Relaxed structures: TiNbAl

In TiNbAl, every Al atom was replaced by Mg, Si or Zn. Each began in the structure of TiNbAl, and the atoms and the lattice relaxed within its symmetry.

TiNbAl (Imm2), relaxed in PBEsol:
{"group": "Imm2", "cell": {"a": 2.989, "b": 3.741, "c": 8.878}, "sites": [["Al", "2a", 0, 0, 0.3364], ["Nb", "2a", 0, 0, 0.6691], ["Ti", "2a", 0, 0, 0.0005]]}

TiNbMg (Imm2), relaxed in PBEsol:
{"group": "Imm2", "cell": {"a": 2.923, "b": 3.945, "c": 9.373}, "sites": [["Mg", "2a", 0, 0, 0.3363], ["Nb", "2a", 0, 0, 0.659], ["Ti", "2a", 0, 0, 0.0109]]}

TiNbSi (I4mm), relaxed in PBEsol:
{"group": "I4mm", "cell": {"a": 3.33, "c": 8.401}, "sites": [["Nb", "2a", 0, 0, 0.6742], ["Si", "2a", 0, 0, 0.3355], ["Ti", "2a", 0, 0, 0.9964]]}

TiNbZn (Imm2), relaxed in PBEsol:
{"group": "Imm2", "cell": {"a": 2.914, "b": 3.665, "c": 8.965}, "sites": [["Nb", "2a", 0, 0, 0.6698], ["Ti", "2a", 0, 0, 0.9981], ["Zn", "2a", 0, 0, 0.3382]]}

TiNbZn (Imm2), held on the lattice of TiNbAl, relaxed in r2SCAN:
{"group": "Imm2", "cell": {"a": 3.01, "b": 3.753, "c": 8.984}, "sites": [["Nb", "2a", 0, 0, 0.6706], ["Ti", "2a", 0, 0, 0.9978], ["Zn", "2a", 0, 0, 0.3378]]}

TiNbZn (Imm2), held on the lattice of TiNbAl, relaxed in PBEsol:
{"group": "Imm2", "cell": {"a": 2.989, "b": 3.741, "c": 8.878}, "sites": [["Nb", "2a", 0, 0, 0.6703], ["Ti", "2a", 0, 0, 0.9984], ["Zn", "2a", 0, 0, 0.3373]]}
